Computed properties of AgCu2AuSn2 (I4mm)

The starting structure is that of CuAuSn (I4/mmm), with 1/2 of the Au replaced by Ag in one ordered arrangement.

PBEsol: plane-wave DFT (VASP), gave the structure
PET-OMAD-S: machine-learned potential, relaxed for itself

Computing times, on virtual CPUs of a shared server
Method | k-points | One run
PBEsol (VASP) | 9×9×9 | 4.2 min on 1 CPU
PET-OMAD-S | n/a | under 1 s on 1 CPU
One run is the wall time to compute the 6-atom cell from scratch, at fixed geometry with those k-points, plus any analysis of its bands, orbitals and charges, which differs between methods.

The density of states is a broadened average over interpolated bands, and can be 20% or more from the value at the Fermi level itself.

The crystal is tetragonal (I4mm). Its primitive cell in extended XYZ format, in Å:
6
Lattice="0 -4.1138 0 -4.1138 0 0 2.0569 -2.0569 -6.3079" pbc="T T T"
Cu -2.057 -4.114 -0.009
Cu 0 -2.057 -0.009
Ag 0 -4.114 -1.641
Sn 0 -4.114 -4.385
Sn -2.057 -2.057 -1.907
Au -2.057 -2.057 -4.666

At 0 K, PET-OMAD-S finds no imaginary vibration in a supercell of 48 atoms.

Property | Method and value
Formation energy (eV/atom) | PBEsol gives −0.054, PET-OMAD-S gives −0.051
Volume per atom (Å³) | PBEsol gives 17.79, PET-OMAD-S gives 17.68
Bulk modulus (GPa) | PET-OMAD-S gives 96
Density of states at E_F (states/eV per atom) | PBEsol gives 0.31

It has no band gap in PBEsol.